Monoclinic PtPd5SnSi2 from first principles

This crystal was modelled from PtPd5GeSi2 (Pm; itself made from Pd2Si by substitution) by replacing Ge by Sn.

Method
r2SCAN: meta-GGA DFT (our DFT code), gave the structure
PET-MAD-S 1.6: machine-learned potential, relaxed for itself

Computing times, on virtual CPUs of a shared Intel Xeon (Granite Rapids) server
Method | k-points | One run
r2SCAN (our DFT code) | 6×10×6 | 2.9 min on 4 CPUs
r2SCAN (VASP) | 6×10×6 | not given
SCAN (VASP) | 6×10×6 | not given
PET-MAD-S 1.6 | n/a | under 1 s on 1 CPU
One run is the wall time to compute the 9-atom cell from scratch, at fixed geometry with those k-points, plus any analysis of its bands, orbitals and charges, which differs between methods.

The density of states is a broadened average over interpolated bands, and can be 20% or more from the value at the Fermi level itself.

Structure
The crystal is monoclinic (Pm). Its primitive cell in fractional coordinates:
a, b, c = 6.686, 3.533, 6.729 Å; α, β, γ = 90°, 120.56°, 90°
Si 0.3349 0 0.6664
Si 0.9948 0.5 0.9951
Sn 0.6683 0 0.3355
Pd 0.008 0 0.2555
Pd 0.2452 0 0.9912
Pd 0.3773 0.5 0.4088
Pd 0.0488 0.5 0.6217
Pd 0.5841 0.5 0.9727
Pt 0.7387 0 0.7531

Properties
Method | Formation energy (eV/atom) | Volume per atom (Å³) | Bulk modulus (GPa) | Density of states at E_F (states/eV per atom)
r2SCAN | −0.659 | 15.21 | n/a | 0.19
PET-MAD-S 1.6 | −0.649 | 15.25 | 156 | n/a

It has no band gap in r2SCAN.

Stability
At 0 K, PET-MAD-S 1.6 finds a vibration that is very soft or unstable.